Computed properties of Ca2RuSi2 (C2/m)

The starting structure is a calculated one from the Alexandria database (agm002239958).

We optimised the atoms and lattice with plane-wave r2SCAN in our DFT code, keeping the symmetry. We then ran the hybrid HSE06 (our DFT code) on the result. For comparison we relaxed it with PBEsol (our DFT code) and the machine-learned potential PET-MAD-S 1.6.

Computing times, on virtual CPUs of a shared AMD EPYC server
Method | k-points | One run
r2SCAN (our DFT code) | 8×8×4 | 80 s on 1 CPU
r2SCAN (VASP) | 8×8×4 | not given
PBEsol (our DFT code) | 8×8×4 | 58 s on 1 CPU
TASK (VASP) | 8×8×4 | not given
r2SCAN+rVV10 (our DFT code) | 8×8×4 | 73 s on 1 CPU
HSE06 (our DFT code) | 8×8×4 | 58 s on 8 CPUs
PET-MAD-S 1.6 | n/a | under 1 s on 1 CPU
One run is the wall time to compute the 10-atom cell from scratch, at fixed geometry with those k-points, plus any analysis of its bands, orbitals and charges, which differs between methods.

HSE06 tends to make a metal's bands too wide and its moments too large, so a GGA is often nearer to measurement. The density of states is a broadened average over interpolated bands, and can be 20% or more from the value at the Fermi level itself.

data_Ca2RuSi2
_symmetry_space_group_name_H-M 'C2/m'
_symmetry_Int_Tables_number 12
_cell_length_a 10.904
_cell_length_b 4.289
_cell_length_c 10.315
_cell_angle_alpha 90
_cell_angle_beta 120.58
_cell_angle_gamma 90
loop_
_atom_site_label
_atom_site_fract_x
_atom_site_fract_y
_atom_site_fract_z
Si1 0.6641 0 0.0668
Si2 0.4915 0 0.3756
Ca1 0.0105 0 0.1762
Ca2 0.1863 0 0.6031
Ru1 0.2752 0 0.123

At 0 K, PBEsol finds no imaginary vibration at the zone centre.

Property | Method and value
Formation energy (eV/atom) | r2SCAN gives −0.625, PBEsol gives −0.599, PET-MAD-S 1.6 gives −0.611
Volume per atom (Å³) | r2SCAN gives 20.76, PBEsol gives 20.13, PET-MAD-S 1.6 gives 20.86
Bulk modulus (GPa) | PBEsol gives 69, PET-MAD-S 1.6 gives 53
Density of states at E_F (states/eV per atom) | r2SCAN gives 0.48, HSE06 gives 0.38, PBEsol gives 0.52
Shear modulus (GPa) | PBEsol gives 45, PET-MAD-S 1.6 gives 41
Debye temperature from elasticity (K) | PBEsol gives 409, PET-MAD-S 1.6 gives 391
Highest phonon at Γ (cm⁻¹) | PBEsol gives 364, PET-MAD-S 1.6 gives 365

It has no band gap in r2SCAN. It has none in HSE06 either.